Relaxed structures: WCo3

One point defect at a time was put into WCo3: Co-on-W antisite; O interstitial. The perfect cell has 24 atoms. Its lattice was held, and the atoms relaxed.

A neutral Co-on-W antisite in WCo3 (P63/mmc), 24-atom cell, spin-polarized, relaxed in PBE:
{"group": "R32", "cell": {"a": 8.849, "c": 12.287}, "sites": [["Co", "3b", 0, 0, 0.5], ["Co", "9d", 0, 0.8287, 0], ["Co", "9e", 0, 0.5059, 0.5], ["Co", "18f", 0.0001, 0.831, 0.3349], ["Co", "18f", 0.0016, 0.5051, 0.1661], ["W", "6c", 0, 0, 0.1674], ["W", "9d", 0, 0.3328, 0]]}

A neutral O interstitial in WCo3 (P63/mmc), 24-atom cell, spin-polarized, relaxed in PBE:
25
Lattice="-2.5544 -4.4244 4.0956 5.1088 0 4.0956 -2.5544 4.4244 4.0956" pbc="T T T"
Co 1.206 -0.733 3.071
Co -0.042 1.439 3.113
Co -1.263 -0.711 3.394
W 2.386 -1.571 4.991
Co 3.821 0.907 4.992
Co -2.417 2.872 5.01
Co -1.332 -3.704 5.103
Co 1.215 0.712 5.11
W 0.012 2.937 5.118
W -2.599 -1.466 5.195
Co -0.011 -1.441 5.189
Co -1.247 0.745 5.189
O 3.891 -0.686 5.749
Co 2.552 -2.962 7.14
W -0.061 -2.945 7.138
W 2.518 1.472 7.146
Co 1.298 3.709 7.129
Co -3.882 -0.694 7.152
Co -1.251 -0.714 7.187
Co 1.239 -0.722 7.193
W -2.561 1.448 7.202
Co -0.004 1.4 7.161
Co -0.017 -1.419 9.211
Co -1.276 0.695 9.222
Co 1.232 0.714 9.219
